Relaxed structures: PdZnAl4

One point defect at a time was put into PdZnAl4: Pd-on-Zn antisite; Pd vacancy; Zn-on-Pd antisite. The perfect cell has 24 atoms. Its lattice was held, and the atoms relaxed.

A neutral Pd-on-Zn antisite in PdZnAl4 (R-3m), 24-atom cell, relaxed in PBEsol (VASP):
{"group": "R-3m", "cell": {"a": 8.316, "c": 20.565}, "sites": [["Al", "6c", 0, 0, 0.1228], ["Al", "6c", 0, 0, 0.3748], ["Al", "18h", 0.0017, 0.5008, 0.3736], ["Al", "18h", 0.0042, 0.5021, 0.1229], ["Pd", "3a", 0, 0, 0], ["Pd", "3b", 0, 0, 0.5], ["Pd", "9e", 0, 0.5, 0], ["Zn", "9d", 0, 0.5, 0.5]]}

A neutral Pd vacancy in PdZnAl4 (R-3m), 24-atom cell, relaxed in PBEsol (VASP):
{"group": "R-3m", "cell": {"a": 8.316, "c": 20.565}, "sites": [["Al", "6c", 0, 0, 0.1128], ["Al", "6c", 0, 0, 0.3738], ["Al", "18h", 0.0009, 0.5005, 0.8776], ["Al", "18h", 0.0041, 0.5021, 0.6282], ["Pd", "9e", 0, 0.5, 0], ["Zn", "3b", 0, 0, 0.5], ["Zn", "9d", 0, 0.5, 0.5]]}

A neutral Zn-on-Pd antisite in PdZnAl4 (R-3m), 24-atom cell, relaxed in PBEsol (VASP):
{"group": "R-3m", "cell": {"a": 8.316, "c": 20.565}, "sites": [["Al", "6c", 0, 0, 0.1239], ["Al", "6c", 0, 0, 0.3737], ["Al", "18h", 0.0023, 0.5011, 0.122], ["Al", "18h", 0.0048, 0.5024, 0.3734], ["Pd", "9e", 0, 0.5, 0], ["Zn", "3a", 0, 0, 0], ["Zn", "3b", 0, 0, 0.5], ["Zn", "9d", 0, 0.5, 0.5]]}
